Hexagonal Sn3WS4Se4 from first principles

This crystal was derived from WSSe (P-6m2; itself made from WS2 by substitution) by replacing 75% of the W by Sn in an ordered pattern. Its cell repeats the parent's along one axis only, so it is a superlattice, whose gap and energy can be far from those of a well-mixed alloy.

Method
We optimised the atoms and lattice with plane-wave rVV10 in the DFT code, keeping the symmetry.

Computing times, on virtual CPUs of a shared Intel Xeon (Granite Rapids) server
Method | k-points | One run
rVV10 | 11×11×1 | 2.1 min on 1 CPU
HSE06 | 6×6×1 | 3.4 min on 2 CPUs
One run is the wall time to compute the 12-atom cell from scratch, at fixed geometry with those k-points, plus any analysis of its bands, orbitals and charges, which differs between methods.

A machine-learned potential finds that this structure, once disturbed, distorts and gains at least 151 meV per atom. The density of states is a broadened average over interpolated bands, and can be 20% or more from the value at the Fermi level itself. The formation energy's elemental references include the S8 molecule. The geometry comes from the rVV10 functional, which tends to make lattice constants too large, by up to about 3%.

Structure
The crystal is hexagonal (P-6m2). Its primitive cell in extended XYZ format, in Å:
12
Lattice="3.6189 0 0 -1.8095 3.1341 0 0 0 24.8387" pbc="T T T"
S 0 0 4.56
S 0 0 17.164
S 0 0 7.859
S 0 0 20.094
Se 0 2.089 10.586
Se 0 2.089 23.057
Se 0 2.089 1.833
Se 0 2.089 14.201
Sn 0 0 0.03
Sn 0 0 12.39
Sn 0 2.089 6.21
W 0 2.089 18.629

Properties
Property | rVV10
Formation energy (eV/atom) | −0.179
Volume per atom (Å³) | 23.48
Density of states within 0.4 eV of E_F (states/eV per atom) | 0.38

It has no band gap in rVV10.

Stability
At 0 K, rVV10 finds it unstable, with imaginary vibration at the zone centre (down to 62i cm⁻¹).